Computed properties of ScBiO4 (I-4)

ScBiO4 was derived from ScPO4 (I-4; itself made from AlAsO4 by substitution) by replacing P by Sb, then replacing Sb by Bi.

The geometry is from r2SCAN (our DFT code, 500 eV cutoff) under symmetry constraints. Single-point runs followed with the hybrid PBEsol0 (our DFT code). Values from PBEsol (our DFT code) and the machine-learned potential SevenNet-l3i5+D3(BJ) follow a separate relaxation.

Computing times, on virtual CPUs of a shared Intel Xeon (Granite Rapids) server
Method | k-points | One run
r2SCAN (our DFT code) | 6×6×6 | 68 s on 1 CPU
r2SCAN (VASP) | 6×6×6 | not given
PBEsol (our DFT code) | 6×6×6 | 75 s on 1 CPU
LAK (VASP) | 6×6×6 | not given
PBEsol0 (our DFT code) | 4×4×4 | 3.3 min on 1 CPU
SevenNet-l3i5+D3(BJ) | n/a | under 1 s on 1 CPU
One run is the wall time to compute the 6-atom cell from scratch, at fixed geometry with those k-points, plus any analysis of its bands, orbitals and charges, which differs between methods.

Spin-orbit coupling is left out of the properties listed below, though the crystal holds Bi.

data_ScBiO4
_symmetry_space_group_name_H-M 'I-4'
_symmetry_Int_Tables_number 82
_cell_length_a 6.048
_cell_length_b 6.048
_cell_length_c 8.758
_cell_angle_alpha 90
_cell_angle_beta 90
_cell_angle_gamma 90
loop_
_atom_site_label
_atom_site_fract_x
_atom_site_fract_y
_atom_site_fract_z
O1 0.2507 0.1049 0.123
Bi1 0.5 0 0.25
Sc1 0 0 0

Sc has 4 O at 1.97 Å; Bi has 4 O at 1.98 Å.

Property | r2SCAN | PBEsol0 | PBEsol | SevenNet-l3i5+D3(BJ)
Band gap (eV) | 2.78 | 4.72 | 2.22 | n/a
Formation energy (eV/atom) | −1.740 | n/a | −1.648 | −1.601
Volume per atom (Å³) | 26.69 | n/a | 26.68 | 28.34
Bulk modulus (GPa) | n/a | n/a | 9 | 10
Shear modulus (GPa) | n/a | n/a | 5 | 6
Debye temperature from elasticity (K) | n/a | n/a | 133 | 152
Highest TO phonon at Γ (cm⁻¹) | n/a | n/a | 787 | 765

In r2SCAN the valence edge is mainly O p; the conduction edge is mainly O p and Bi s.

At 0 K, PBEsol finds no imaginary vibration at the zone centre.